Crystal record: CrFeCN (P-6m2)

CrFeCN was derived from CrFeN2 (P3m1; itself made from MnN by substitution) by making a 3 + 3 superlattice of N and C (0001) planes.

We optimised the atoms and lattice with plane-wave PBE in VASP, keeping the symmetry. For comparison we relaxed it with the machine-learned potential PET-OMat-S.

Computing times, on virtual CPUs of a shared server
Method | k-points | One run
PBE (VASP) | 11×11×2 | 2.2 min on 4 CPUs
PET-OMat-S | n/a | under 1 s on 1 CPU
One run is the wall time to compute the 12-atom cell from scratch, at fixed geometry with those k-points, plus any analysis of its bands, orbitals and charges, which differs between methods.

The cell's proportions changed by 39% as it relaxed. A machine-learned potential finds that this structure, once disturbed, distorts and gains at least 17 meV per atom. The density of states is a broadened average over interpolated bands, and can be 20% or more from the value at the Fermi level itself. The formation energy's elemental references include diamond-cubic C. The spins were started parallel, and another order may lie lower.

The crystal is hexagonal (P-6m2). Its primitive cell in extended XYZ format, in Å:
12
Lattice="3.3288 0 0 -1.6644 2.8828 0 0 0 12.1195" pbc="T T T"
C 0 0 2.294
C 0 0 6.278
C 1.664 0.961 4.286
N 0 0 10.346
N 1.664 0.961 0.262
N 1.664 0.961 8.311
Cr 0 0 4.286
Cr 0 0 8.234
Cr 0 0 0.339
Fe 1.664 0.961 2.301
Fe 1.664 0.961 6.272
Fe 1.664 0.961 10.346

Property | PBE | PET-OMat-S
Formation energy (eV/atom) | 0.069 | 0.036
Spin moment per atom (μB) | 0.69 | n/a
Volume per atom (Å³) | 9.69 | 9.61
Density of states within 0.4 eV of E_F (states/eV per atom) | 0.81 | n/a

It has no band gap in PBE, and the states at the Fermi level are mainly Fe d and Cr d.

At 0 K, PET-OMat-S finds it unstable, with imaginary vibration at the zone centre (down to 55i cm⁻¹). In PBE it is unstable against its elements.